Relaxed structures from a DFT study of Pb on W's site in WSe2 (P63/mmc)

They can include metastable forms and reference structures, such as a clean host or a free molecule. Learned potentials proposed many of the starting structures, and made any amorphous part.

A periodic cell (PbSe76W37, charge -2), relaxed in r2SCAN+rVV10:
114
Lattice="-11.5501 -8.5737 0 -13.2001 5.7158 0 -6.6001 0 -13.1509" pbc="T T T"
Se -18.156 -4.497 -11.556
Se -29.452 -2.065 -11.558
Se -26.286 -1.96 -11.553
Se -9.982 -1.98 -11.556
Se -19.805 -1.788 -11.555
Se -16.484 -1.819 -11.555
Se -11.629 0.896 -11.558
Se -16.392 3.736 -11.558
Se -24.69 -4.792 -11.527
Se -21.402 -4.788 -11.496
Se -14.867 -4.795 -11.502
Se -23.046 -1.918 -11.531
Se -13.226 -1.946 -11.526
Se -8.444 0.823 -11.531
Se -24.764 0.908 -11.531
Se -14.835 0.937 -11.545
Se -21.458 0.989 -11.532
Se -18.143 0.992 -11.526
Se -19.791 3.841 -11.495
W -14.675 -6.73 -9.863
Pb -18.08 -6.648 -9.863
W -26.332 -3.852 -9.863
W -13.211 -3.852 -9.863
W -23.05 -3.825 -9.863
W -16.452 -3.662 -9.863
W -19.823 -3.634 -9.863
W -8.374 -1.069 -9.864
W -24.695 -0.998 -9.864
W -11.588 -0.993 -9.863
W -21.432 -0.897 -9.863
W -18.141 -0.901 -9.863
W -14.852 -0.934 -9.863
W -10.043 1.837 -9.863
W -23.145 1.88 -9.864
W -19.803 1.932 -9.863
W -16.446 1.885 -9.863
W -13.209 1.864 -9.863
W -17.999 4.635 -9.863
Se -16.252 -7.781 -8.168
Se -21.402 -4.788 -8.231
Se -14.866 -4.795 -8.224
Se -11.564 -4.808 -8.195
Se -18.156 -4.496 -8.169
Se -26.286 -1.96 -8.174
Se -9.982 -1.98 -8.17
Se -23.046 -1.917 -8.196
Se -13.225 -1.946 -8.2
Se -19.806 -1.788 -8.172
Se -16.484 -1.819 -8.171
Se -8.445 0.823 -8.196
Se -14.835 0.937 -8.181
Se -11.628 0.896 -8.169
Se -21.459 0.989 -8.195
Se -18.143 0.992 -8.2
Se -16.392 3.737 -8.169
Se -19.791 3.84 -8.232
Se -13.14 3.782 -8.2
Se -18.146 -6.667 -4.969
Se -14.841 -6.668 -4.952
Se -19.802 -3.805 -4.959
Se -16.493 -3.808 -4.958
Se -18.149 -0.951 -4.954
Se -14.846 -0.951 -4.951
Se -11.55 -0.953 -4.953
Se -8.25 -0.957 -4.961
Se -4.946 -0.956 -4.958
Se -19.801 1.904 -4.955
Se -16.499 1.906 -4.951
Se -13.2 1.91 -4.951
Se -9.903 1.908 -4.961
Se -11.547 -6.667 -4.939
Se -23.1 -3.805 -4.949
Se -13.195 -3.812 -4.948
Se -9.902 -3.814 -4.946
Se -21.453 -0.951 -4.946
Se -14.847 4.767 -4.948
W -13.199 -7.621 -3.276
W -21.449 -4.763 -3.29
W -18.148 -4.761 -3.298
W -14.849 -4.763 -3.286
W -11.549 -4.762 -3.274
W -8.248 -4.762 -3.283
W -23.097 -1.905 -3.275
W -19.799 -1.904 -3.287
W -16.498 -1.905 -3.289
W -13.198 -1.905 -3.285
W -9.898 -1.904 -3.288
W -6.599 -1.905 -3.291
W -18.15 0.953 -3.288
W -14.849 0.954 -3.286
W -11.55 0.954 -3.289
W -8.249 0.953 -3.301
W -4.948 0.953 -3.296
W -16.499 3.811 -3.286
W -13.198 3.812 -3.283
Se -14.856 -6.668 -1.619
Se -11.549 -6.668 -1.605
Se -23.095 -3.815 -1.616
Se -19.795 -3.812 -1.626
Se -16.502 -3.811 -1.624
Se -13.203 -3.807 -1.615
Se -9.896 -3.805 -1.615
Se -6.597 -3.807 -1.62
Se -21.443 -0.951 -1.615
Se -18.147 -0.952 -1.623
Se -14.85 -0.951 -1.622
Se -11.547 -0.95 -1.621
Se -8.246 -0.948 -1.629
Se -4.951 -0.949 -1.626
Se -16.5 1.905 -1.622
Se -13.197 1.906 -1.619
Se -9.895 1.903 -1.629
Se -6.6 1.907 -1.635
Se -14.851 4.761 -1.615

A periodic cell (PbSe76W37, charge -3, atomic moments summing to 0.7 μB), relaxed in r2SCAN+rVV10:
114
Lattice="-11.5501 -8.5737 0 -13.2001 5.7158 0 -6.6001 0 -13.1509" pbc="T T T"
Se -16.277 -7.754 -11.578
Se -18.158 -4.497 -11.582
Se -26.311 -1.958 -11.553
Se -10.002 -1.978 -11.55
Se -19.82 -1.807 -11.55
Se -16.508 -1.812 -11.554
Se -8.513 0.796 -11.598
Se -11.648 0.901 -11.552
Se -16.432 3.757 -11.552
Se -24.716 -4.788 -11.528
Se -21.425 -4.787 -11.496
Se -14.898 -4.795 -11.491
Se -23.067 -1.917 -11.529
Se -13.253 -1.942 -11.528
Se -24.789 0.911 -11.53
Se -14.862 0.949 -11.542
Se -21.479 0.985 -11.53
Se -18.168 0.996 -11.527
Se -19.816 3.845 -11.495
Pb -18.198 -6.686 -9.86
W -14.703 -6.738 -9.862
W -26.358 -3.844 -9.862
W -23.074 -3.823 -9.862
W -13.236 -3.847 -9.862
W -19.84 -3.657 -9.862
W -16.488 -3.654 -9.862
W -8.391 -1.069 -9.862
W -24.718 -0.997 -9.863
W -11.615 -0.993 -9.862
W -21.449 -0.904 -9.863
W -18.162 -0.897 -9.862
W -14.876 -0.925 -9.862
W -10.063 1.846 -9.862
W -23.167 1.877 -9.863
W -19.825 1.934 -9.862
W -16.478 1.897 -9.862
W -13.233 1.872 -9.862
W -18.044 4.658 -9.862
Se -21.425 -4.787 -8.228
Se -14.898 -4.795 -8.233
Se -11.589 -4.806 -8.195
Se -26.31 -1.958 -8.172
Se -10.002 -1.978 -8.175
Se -23.067 -1.917 -8.196
Se -13.253 -1.943 -8.197
Se -19.821 -1.806 -8.175
Se -16.508 -1.811 -8.171
Se -14.862 0.949 -8.182
Se -11.648 0.9 -8.173
Se -21.479 0.985 -8.195
Se -18.168 0.996 -8.197
Se -19.816 3.844 -8.229
Se -16.432 3.757 -8.173
Se -13.166 3.786 -8.197
Se -16.275 -7.755 -8.145
Se -18.158 -4.495 -8.141
Se -8.514 0.795 -8.125
Se -18.149 -6.668 -4.968
Se -14.844 -6.668 -4.955
Se -23.101 -3.806 -4.951
Se -19.805 -3.808 -4.957
Se -16.497 -3.809 -4.96
Se -13.197 -3.812 -4.952
Se -18.152 -0.953 -4.954
Se -14.848 -0.953 -4.951
Se -11.55 -0.954 -4.954
Se -8.25 -0.957 -4.958
Se -4.949 -0.955 -4.958
Se -19.801 1.904 -4.955
Se -16.501 1.905 -4.952
Se -13.201 1.908 -4.952
Se -9.904 1.909 -4.958
Se -14.849 4.766 -4.95
Se -11.548 -6.668 -4.943
Se -9.902 -3.814 -4.948
Se -21.454 -0.952 -4.948
W -13.2 -7.62 -3.279
W -21.452 -4.761 -3.286
W -18.15 -4.762 -3.297
W -14.851 -4.762 -3.288
W -11.55 -4.763 -3.277
W -8.249 -4.763 -3.284
W -23.1 -1.905 -3.276
W -19.801 -1.905 -3.287
W -16.501 -1.907 -3.29
W -13.198 -1.906 -3.285
W -9.899 -1.905 -3.287
W -6.599 -1.907 -3.288
W -18.151 0.953 -3.287
W -14.85 0.953 -3.287
W -11.551 0.952 -3.289
W -8.25 0.953 -3.298
W -4.949 0.953 -3.295
W -16.5 3.811 -3.287
W -13.2 3.811 -3.285
Se -14.856 -6.667 -1.621
Se -11.551 -6.668 -1.606
Se -23.1 -3.814 -1.615
Se -19.797 -3.813 -1.624
Se -16.503 -3.812 -1.623
Se -13.204 -3.81 -1.616
Se -9.897 -3.808 -1.615
Se -6.599 -3.809 -1.618
Se -21.446 -0.952 -1.615
Se -18.149 -0.954 -1.623
Se -14.851 -0.953 -1.623
Se -11.549 -0.952 -1.62
Se -8.248 -0.949 -1.627
Se -4.95 -0.949 -1.624
Se -16.501 1.905 -1.622
Se -13.199 1.905 -1.619
Se -9.898 1.903 -1.627
Se -6.601 1.907 -1.632
Se -14.851 4.761 -1.617

A periodic cell (PbSe76W37, charge -1, atomic moments summing to 0.9 μB), relaxed in r2SCAN+rVV10:
114
Lattice="-11.5501 -8.5737 0 -13.2001 5.7158 0 -6.6001 0 -13.1509" pbc="T T T"
Se -18.147 -4.457 -11.569
Se -9.995 -1.98 -11.557
Se -19.813 -1.767 -11.561
Se -16.484 -1.799 -11.551
Se -11.635 0.906 -11.568
Se -16.404 3.752 -11.558
Se -16.305 -7.757 -11.544
Se -24.695 -4.771 -11.528
Se -21.385 -4.789 -11.486
Se -14.861 -4.773 -11.512
Se -26.316 -1.942 -11.548
Se -23.061 -1.912 -11.533
Se -13.229 -1.931 -11.527
Se -8.457 0.802 -11.542
Se -24.772 0.914 -11.534
Se -21.467 0.993 -11.529
Se -18.145 1.005 -11.529
Se -14.834 0.958 -11.543
Se -19.799 3.843 -11.494
W -14.707 -6.695 -9.863
Pb -18.12 -6.599 -9.862
W -26.347 -3.838 -9.863
W -23.056 -3.813 -9.863
W -13.213 -3.839 -9.863
W -16.437 -3.652 -9.863
W -19.802 -3.599 -9.863
W -8.387 -1.075 -9.863
W -24.711 -0.987 -9.864
W -11.594 -0.978 -9.863
W -21.447 -0.898 -9.864
W -18.15 -0.883 -9.863
W -14.85 -0.915 -9.863
W -10.06 1.819 -9.863
W -23.154 1.881 -9.864
W -19.805 1.937 -9.863
W -16.454 1.902 -9.863
W -13.202 1.89 -9.863
W -18.01 4.659 -9.863
Se -16.304 -7.757 -8.182
Se -21.385 -4.789 -8.241
Se -14.861 -4.774 -8.214
Se -11.572 -4.802 -8.193
Se -18.147 -4.455 -8.157
Se -9.995 -1.98 -8.17
Se -26.316 -1.942 -8.178
Se -23.061 -1.912 -8.194
Se -13.229 -1.932 -8.199
Se -19.814 -1.767 -8.165
Se -16.484 -1.798 -8.176
Se -8.458 0.802 -8.184
Se -11.635 0.905 -8.158
Se -21.467 0.993 -8.198
Se -18.146 1.005 -8.198
Se -14.835 0.958 -8.184
Se -19.8 3.843 -8.232
Se -16.403 3.751 -8.169
Se -13.145 3.803 -8.199
Se -18.147 -6.667 -4.967
Se -14.842 -6.668 -4.952
Se -19.802 -3.806 -4.955
Se -16.493 -3.808 -4.956
Se -18.149 -0.952 -4.952
Se -14.847 -0.952 -4.95
Se -11.55 -0.954 -4.951
Se -8.25 -0.957 -4.959
Se -4.946 -0.956 -4.957
Se -19.801 1.904 -4.954
Se -16.499 1.905 -4.951
Se -9.903 1.908 -4.958
Se -11.547 -6.668 -4.939
Se -23.099 -3.806 -4.948
Se -13.195 -3.812 -4.948
Se -9.902 -3.814 -4.946
Se -21.453 -0.952 -4.945
Se -13.2 1.909 -4.95
Se -14.846 4.766 -4.947
W -13.199 -7.621 -3.278
W -21.448 -4.763 -3.289
W -18.148 -4.761 -3.297
W -14.848 -4.763 -3.287
W -11.549 -4.762 -3.276
W -8.248 -4.762 -3.284
W -23.098 -1.906 -3.276
W -19.799 -1.904 -3.286
W -16.498 -1.905 -3.289
W -13.199 -1.905 -3.285
W -9.898 -1.905 -3.288
W -6.599 -1.906 -3.292
W -18.15 0.953 -3.288
W -14.849 0.954 -3.286
W -11.549 0.953 -3.289
W -8.249 0.952 -3.3
W -4.948 0.953 -3.296
W -16.499 3.81 -3.287
W -13.198 3.812 -3.283
Se -14.855 -6.669 -1.622
Se -11.55 -6.668 -1.608
Se -23.096 -3.815 -1.617
Se -19.795 -3.812 -1.627
Se -16.501 -3.812 -1.626
Se -13.203 -3.808 -1.618
Se -9.895 -3.806 -1.618
Se -6.597 -3.808 -1.622
Se -21.445 -0.951 -1.616
Se -18.147 -0.953 -1.624
Se -14.851 -0.951 -1.623
Se -11.547 -0.951 -1.623
Se -4.951 -0.951 -1.628
Se -8.246 -0.948 -1.63
Se -16.5 1.905 -1.623
Se -13.198 1.905 -1.621
Se -9.895 1.903 -1.629
Se -6.6 1.906 -1.636
Se -14.851 4.76 -1.617

A periodic cell (PbSe76W37, charge +1, atomic moments summing to 0.9 μB), relaxed in r2SCAN+rVV10:
114
Lattice="-11.5501 -8.5737 0 -13.2001 5.7158 0 -6.6001 0 -13.1509" pbc="T T T"
Se -16.295 -7.764 -11.561
Se -18.178 -4.513 -11.559
Se -26.321 -1.955 -11.56
Se -10.007 -1.976 -11.565
Se -19.835 -1.806 -11.562
Se -16.513 -1.82 -11.568
Se -8.491 0.819 -11.556
Se -11.659 0.903 -11.567
Se -16.439 3.742 -11.565
Se -24.734 -4.783 -11.53
Se -21.444 -4.785 -11.504
Se -14.898 -4.791 -11.503
Se -23.089 -1.915 -11.535
Se -13.249 -1.941 -11.53
Se -24.788 0.919 -11.535
Se -14.87 0.94 -11.536
Se -21.486 0.973 -11.534
Se -18.179 0.98 -11.529
Se -19.826 3.835 -11.502
Pb -18.157 -6.673 -9.863
W -14.701 -6.735 -9.863
W -26.382 -3.843 -9.863
W -23.097 -3.817 -9.863
W -13.228 -3.84 -9.863
W -19.863 -3.641 -9.863
W -16.483 -3.647 -9.863
W -8.408 -1.083 -9.863
W -24.735 -0.984 -9.863
W -11.609 -0.982 -9.863
W -21.467 -0.92 -9.863
W -18.169 -0.919 -9.863
W -14.881 -0.949 -9.863
W -10.091 1.845 -9.863
W -23.158 1.883 -9.863
W -19.836 1.916 -9.863
W -16.501 1.893 -9.863
W -13.23 1.88 -9.863
W -18.04 4.636 -9.863
Se -16.295 -7.765 -8.165
Se -21.444 -4.785 -8.223
Se -14.898 -4.791 -8.223
Se -11.588 -4.797 -8.191
Se -18.178 -4.513 -8.166
Se -26.321 -1.955 -8.166
Se -10.007 -1.976 -8.161
Se -23.089 -1.915 -8.192
Se -13.248 -1.941 -8.197
Se -19.835 -1.806 -8.164
Se -16.513 -1.82 -8.158
Se -8.491 0.819 -8.171
Se -14.87 0.94 -8.19
Se -11.659 0.903 -8.16
Se -21.486 0.973 -8.192
Se -18.179 0.98 -8.197
Se -16.439 3.742 -8.161
Se -19.826 3.835 -8.224
Se -13.185 3.79 -8.196
Se -18.147 -6.668 -4.964
Se -14.843 -6.668 -4.95
Se -19.802 -3.807 -4.954
Se -16.495 -3.808 -4.954
Se -18.149 -0.951 -4.95
Se -8.25 -0.956 -4.955
Se -4.947 -0.955 -4.953
Se -19.801 1.905 -4.952
Se -9.903 1.908 -4.955
Se -11.547 -6.667 -4.941
Se -23.1 -3.807 -4.948
Se -13.197 -3.812 -4.948
Se -9.901 -3.813 -4.946
Se -21.452 -0.951 -4.946
Se -14.847 -0.951 -4.95
Se -11.55 -0.953 -4.949
Se -16.499 1.905 -4.949
Se -13.201 1.908 -4.949
Se -14.847 4.766 -4.946
W -13.198 -7.62 -3.28
W -21.449 -4.763 -3.289
W -18.148 -4.762 -3.296
W -14.849 -4.762 -3.288
W -11.549 -4.762 -3.279
W -8.249 -4.762 -3.285
W -23.098 -1.905 -3.279
W -19.799 -1.904 -3.287
W -16.499 -1.904 -3.289
W -13.199 -1.905 -3.286
W -9.899 -1.904 -3.288
W -6.599 -1.906 -3.29
W -18.15 0.954 -3.287
W -14.849 0.954 -3.287
W -11.55 0.954 -3.289
W -8.249 0.953 -3.297
W -4.949 0.953 -3.295
W -16.499 3.811 -3.287
W -13.198 3.811 -3.285
Se -14.854 -6.667 -1.624
Se -11.549 -6.668 -1.611
Se -23.097 -3.814 -1.621
Se -19.796 -3.812 -1.629
Se -16.501 -3.811 -1.627
Se -13.203 -3.808 -1.621
Se -9.896 -3.806 -1.62
Se -6.599 -3.809 -1.623
Se -21.445 -0.951 -1.62
Se -18.148 -0.952 -1.625
Se -14.85 -0.952 -1.625
Se -11.549 -0.95 -1.626
Se -4.951 -0.95 -1.629
Se -8.247 -0.949 -1.629
Se -16.5 1.905 -1.624
Se -13.199 1.906 -1.623
Se -9.896 1.904 -1.63
Se -6.6 1.907 -1.635
Se -14.85 4.761 -1.621

A periodic cell (PbSe36W17, charge +2), relaxed in HSE06:
54
Lattice="9.9001 0 0 4.95 8.5737 0 0 0 13.1509" pbc="T T T"
Se 4.976 0.923 1.548
Se 8.306 6.704 1.518
Se 11.535 6.712 1.543
Se 1.855 0.806 1.599
Se 8.106 0.863 1.609
Se 9.881 4.072 1.6
Se 3.267 3.791 1.677
Se 6.63 3.805 1.659
Se 4.96 6.689 1.651
W 3.469 1.826 3.288
W 6.474 1.852 3.29
Pb 9.961 1.95 3.287
W 4.962 4.771 3.288
W 8.188 4.961 3.289
W 11.575 4.959 3.288
W 6.729 7.469 3.286
W 13.099 7.525 3.285
W 9.914 7.63 3.288
Se 3.267 3.791 4.898
Se 6.629 3.805 4.918
Se 4.961 6.69 4.922
Se 1.855 0.806 4.974
Se 4.976 0.921 5.028
Se 8.106 0.864 4.966
Se 9.882 4.072 4.976
Se 11.537 6.711 5.032
Se 8.305 6.705 5.057
Se 3.311 1.911 8.213
Se 6.612 1.911 8.213
Se 9.912 1.911 8.21
Se 4.96 4.768 8.211
Se 8.259 4.768 8.214
Se 11.562 4.768 8.213
Se 6.609 7.627 8.216
Se 9.912 7.629 8.219
Se 13.212 7.628 8.214
W 1.666 0.965 9.864
W 4.968 0.968 9.862
W 8.268 0.965 9.862
W 3.317 3.822 9.862
W 6.614 3.822 9.862
W 9.917 3.821 9.861
W 4.966 6.677 9.863
W 8.265 6.679 9.862
W 11.571 6.679 9.862
Se 3.311 1.913 11.511
Se 6.612 1.912 11.511
Se 9.911 1.913 11.514
Se 4.96 4.768 11.513
Se 8.259 4.767 11.508
Se 11.562 4.769 11.51
Se 6.609 7.626 11.51
Se 9.913 7.627 11.505
Se 13.211 7.627 11.511

A periodic cell (PbSe36W17, charge +1, net moment 1 μB), relaxed in HSE06:
54
Lattice="9.9001 0 0 4.95 8.5737 0 0 0 13.1509" pbc="T T T"
Se 8.292 6.696 1.514
Se 1.837 0.799 1.593
Se 4.954 0.925 1.569
Se 8.102 0.863 1.618
Se 9.861 4.055 1.594
Se 4.948 6.689 1.646
Se 11.523 6.693 1.566
Se 3.282 3.803 1.668
Se 6.617 3.8 1.651
W 3.426 1.85 3.285
W 6.479 1.864 3.284
Pb 9.978 1.959 3.286
W 4.968 4.777 3.284
W 11.564 4.909 3.284
W 8.176 4.958 3.285
W 6.726 7.458 3.283
W 13.105 7.53 3.284
W 9.883 7.614 3.284
Se 3.283 3.803 4.901
Se 6.617 3.799 4.918
Se 4.949 6.689 4.922
Se 1.837 0.797 4.975
Se 4.955 0.924 5
Se 8.101 0.862 4.952
Se 9.861 4.056 4.976
Se 11.524 6.692 5.002
Se 8.292 6.697 5.055
Se 3.298 1.904 8.21
Se 6.598 1.903 8.21
Se 9.899 1.903 8.208
Se 4.946 4.76 8.208
Se 8.246 4.76 8.212
Se 11.549 4.761 8.209
Se 6.596 7.619 8.214
Se 9.899 7.622 8.215
Se 13.198 7.62 8.21
W 1.653 0.957 9.86
W 4.954 0.959 9.86
W 8.255 0.957 9.86
W 3.303 3.814 9.859
W 6.601 3.814 9.86
W 9.904 3.814 9.859
W 4.952 6.669 9.859
W 8.252 6.671 9.859
W 11.556 6.671 9.859
Se 3.297 1.905 11.51
Se 6.598 1.903 11.509
Se 9.898 1.904 11.511
Se 4.946 4.761 11.511
Se 8.246 4.76 11.505
Se 11.548 4.761 11.508
Se 6.596 7.619 11.507
Se 9.9 7.62 11.504
Se 13.198 7.62 11.508

A periodic cell (PbSe36W17, net moment 2 μB), relaxed in HSE06:
54
Lattice="9.9001 0 0 4.95 8.5737 0 0 0 13.1509" pbc="T T T"
Se 1.83 0.821 1.595
Se 4.966 0.926 1.554
Se 8.101 0.865 1.619
Se 9.878 4.044 1.592
Se 8.289 6.698 1.564
Se 11.533 6.705 1.557
Se 3.265 3.792 1.671
Se 6.608 3.81 1.655
Se 4.952 6.669 1.651
W 3.439 1.832 3.285
W 6.469 1.866 3.284
Pb 9.954 1.948 3.284
W 4.942 4.757 3.284
W 8.207 4.905 3.284
W 11.557 4.923 3.284
W 6.69 7.513 3.284
W 13.111 7.524 3.285
W 9.912 7.634 3.284
Se 8.101 0.864 4.95
Se 3.265 3.792 4.897
Se 6.609 3.809 4.913
Se 4.952 6.669 4.918
Se 1.83 0.82 4.973
Se 4.967 0.925 5.015
Se 9.878 4.043 4.977
Se 8.289 6.698 5.004
Se 11.533 6.703 5.011
Se 3.299 1.904 8.21
Se 6.599 1.904 8.21
Se 9.899 1.904 8.208
Se 4.947 4.76 8.207
Se 8.246 4.761 8.21
Se 11.549 4.761 8.209
Se 6.596 7.619 8.211
Se 9.899 7.621 8.213
Se 13.199 7.621 8.209
W 1.654 0.957 9.86
W 4.954 0.959 9.86
W 8.255 0.957 9.86
W 3.304 3.814 9.859
W 6.601 3.814 9.86
W 9.904 3.815 9.859
W 4.953 6.67 9.859
W 8.252 6.671 9.859
W 11.556 6.672 9.859
Se 3.298 1.904 11.51
Se 6.6 1.904 11.51
Se 9.899 1.905 11.512
Se 4.947 4.761 11.512
Se 8.246 4.761 11.508
Se 11.549 4.762 11.509
Se 6.596 7.619 11.509
Se 9.9 7.619 11.506
Se 13.199 7.62 11.509

A periodic cell (PbSe36W17, charge -1, net moment 1 μB), relaxed in HSE06:
54
Lattice="9.9001 0 0 4.95 8.5737 0 0 0 13.1509" pbc="T T T"
Se 1.831 0.794 1.567
Se 4.947 0.935 1.582
Se 8.128 0.884 1.649
Se 9.85 4.04 1.575
Se 8.289 6.69 1.569
Se 11.528 6.68 1.577
Se 3.284 3.807 1.651
Se 6.602 3.813 1.651
Se 4.949 6.68 1.656
W 3.394 1.881 3.284
W 6.478 1.882 3.284
Pb 10.053 1.99 3.285
W 4.948 4.763 3.284
W 8.203 4.899 3.284
W 11.57 4.864 3.284
W 6.705 7.515 3.285
W 13.107 7.53 3.285
W 9.894 7.613 3.284
Se 8.128 0.882 4.92
Se 3.284 3.807 4.918
Se 6.602 3.813 4.917
Se 4.95 6.679 4.914
Se 1.834 0.792 5.002
Se 4.948 0.934 4.987
Se 9.851 4.038 4.994
Se 8.29 6.69 5
Se 11.528 6.679 4.992
Se 3.297 1.904 8.209
Se 6.598 1.902 8.207
Se 9.897 1.903 8.206
Se 4.946 4.761 8.206
Se 8.245 4.76 8.209
Se 11.547 4.76 8.208
Se 6.594 7.617 8.21
Se 9.897 7.621 8.211
Se 13.197 7.621 8.207
W 1.652 0.955 9.859
W 4.952 0.958 9.86
W 8.253 0.956 9.859
W 3.302 3.813 9.859
W 6.6 3.812 9.859
W 9.902 3.814 9.859
W 4.95 6.67 9.859
W 8.25 6.67 9.86
W 11.554 6.67 9.859
Se 3.296 1.904 11.512
Se 6.598 1.902 11.513
Se 9.897 1.903 11.512
Se 4.946 4.76 11.513
Se 8.244 4.76 11.509
Se 11.547 4.761 11.51
Se 6.595 7.618 11.509
Se 9.898 7.619 11.508
Se 13.196 7.621 11.511

A periodic cell (PbSe36W17, charge -2), relaxed in HSE06:
54
Lattice="9.9001 0 0 4.95 8.5737 0 0 0 13.1509" pbc="T T T"
Se 1.851 0.775 1.562
Se 4.979 0.924 1.565
Se 9.863 4.051 1.57
Se 8.298 6.687 1.615
Se 11.556 6.69 1.577
Se 8.179 0.896 1.678
Se 3.271 3.776 1.666
Se 6.611 3.808 1.667
Se 4.967 6.64 1.663
W 3.427 1.831 3.294
W 6.487 1.862 3.292
Pb 10.102 1.995 3.293
W 4.942 4.733 3.293
W 8.235 4.864 3.293
W 11.563 4.877 3.292
W 6.68 7.525 3.294
W 13.142 7.518 3.295
W 9.93 7.629 3.293
Se 8.18 0.893 4.91
Se 3.27 3.777 4.92
Se 6.612 3.807 4.917
Se 4.967 6.638 4.926
Se 1.854 0.773 5.025
Se 4.979 0.924 5.021
Se 9.863 4.047 5.016
Se 8.298 6.687 4.971
Se 11.556 6.689 5.009
Se 3.297 1.903 8.215
Se 6.598 1.901 8.213
Se 9.896 1.904 8.213
Se 4.945 4.76 8.211
Se 8.244 4.761 8.215
Se 11.546 4.761 8.214
Se 6.593 7.616 8.216
Se 9.895 7.62 8.217
Se 13.196 7.622 8.212
W 1.652 0.954 9.867
W 4.952 0.957 9.869
W 8.252 0.956 9.868
W 3.301 3.813 9.868
W 6.599 3.811 9.868
W 9.9 3.816 9.869
W 4.949 6.669 9.868
W 8.248 6.67 9.868
W 11.553 6.671 9.867
Se 3.295 1.903 11.521
Se 6.598 1.902 11.524
Se 9.896 1.904 11.522
Se 4.945 4.76 11.524
Se 8.242 4.761 11.52
Se 11.547 4.762 11.52
Se 6.593 7.618 11.52
Se 9.897 7.618 11.519
Se 13.196 7.622 11.522

A periodic cell (PbSe36W17, charge -3, net moment 1 μB), relaxed in HSE06:
54
Lattice="9.9001 0 0 4.95 8.5737 0 0 0 13.1509" pbc="T T T"
Se 8.032 0.821 1.526
Se 1.811 0.846 1.588
Se 4.955 0.927 1.572
Se 9.892 4.029 1.575
Se 8.26 6.684 1.615
Se 11.528 6.698 1.585
Se 3.255 3.787 1.675
Se 6.594 3.808 1.661
Se 4.943 6.655 1.665
W 3.409 1.832 3.294
W 6.472 1.871 3.291
Pb 9.824 1.884 3.297
W 4.921 4.74 3.294
W 8.221 4.849 3.292
W 11.536 4.89 3.293
W 6.649 7.549 3.296
W 13.116 7.526 3.297
W 9.904 7.633 3.294
Se 3.255 3.787 4.912
Se 6.597 3.807 4.921
Se 4.944 6.652 4.929
Se 1.817 0.842 5.003
Se 4.959 0.926 5.014
Se 9.892 4.025 5.011
Se 8.262 6.682 4.972
Se 11.526 6.693 5.004
Se 8.031 0.817 5.064
Se 3.302 1.904 8.211
Se 6.602 1.904 8.212
Se 9.902 1.908 8.211
Se 4.95 4.763 8.207
Se 8.249 4.762 8.213
Se 11.551 4.763 8.21
Se 6.597 7.618 8.211
Se 9.901 7.623 8.214
Se 13.203 7.624 8.208
W 1.657 0.955 9.865
W 4.956 0.961 9.869
W 8.257 0.958 9.867
W 3.306 3.814 9.867
W 6.602 3.814 9.867
W 9.906 3.819 9.869
W 4.954 6.67 9.867
W 8.252 6.672 9.867
W 11.56 6.672 9.866
Se 3.299 1.904 11.524
Se 6.604 1.904 11.525
Se 9.903 1.905 11.523
Se 4.951 4.762 11.527
Se 8.246 4.762 11.522
Se 11.552 4.765 11.522
Se 6.599 7.621 11.523
Se 9.902 7.62 11.52
Se 13.201 7.623 11.522

A periodic cell (PbSe36W17, charge -4), relaxed in HSE06:
54
Lattice="9.9001 0 0 4.95 8.5737 0 0 0 13.1509" pbc="T T T"
Se 8.004 0.808 1.48
Se 9.892 4.045 1.549
Se 1.829 0.839 1.557
Se 4.948 0.93 1.579
Se 8.259 6.682 1.619
Se 11.528 6.693 1.592
Se 3.256 3.788 1.67
Se 6.601 3.806 1.67
Se 4.943 6.666 1.677
W 3.395 1.837 3.294
W 6.483 1.859 3.29
Pb 9.819 1.873 3.305
W 4.919 4.74 3.294
W 8.241 4.846 3.292
W 11.532 4.875 3.292
W 13.11 7.543 3.299
W 6.658 7.568 3.296
W 9.9 7.631 3.293
Se 3.256 3.788 4.917
Se 6.604 3.803 4.91
Se 4.945 6.662 4.92
Se 1.844 0.83 5.041
Se 4.955 0.928 5.006
Se 9.892 4.043 5.042
Se 8.261 6.681 4.968
Se 11.526 6.684 4.997
Se 8 0.803 5.114
Se 3.301 1.906 8.207
Se 6.602 1.904 8.206
Se 9.902 1.91 8.21
Se 4.952 4.767 8.201
Se 8.247 4.764 8.21
Se 11.551 4.761 8.206
Se 6.595 7.612 8.206
Se 9.903 7.625 8.213
Se 13.204 7.626 8.204
W 1.659 0.951 9.863
W 4.956 0.969 9.869
W 8.256 0.958 9.866
W 3.307 3.816 9.866
W 6.599 3.811 9.863
W 9.905 3.822 9.869
W 4.953 6.669 9.87
W 8.249 6.672 9.867
W 11.566 6.665 9.863
Se 3.298 1.904 11.526
Se 6.607 1.904 11.528
Se 9.905 1.904 11.522
Se 4.955 4.762 11.532
Se 8.24 4.764 11.524
Se 11.553 4.764 11.525
Se 6.598 7.62 11.525
Se 9.906 7.622 11.518
Se 13.2 7.623 11.525
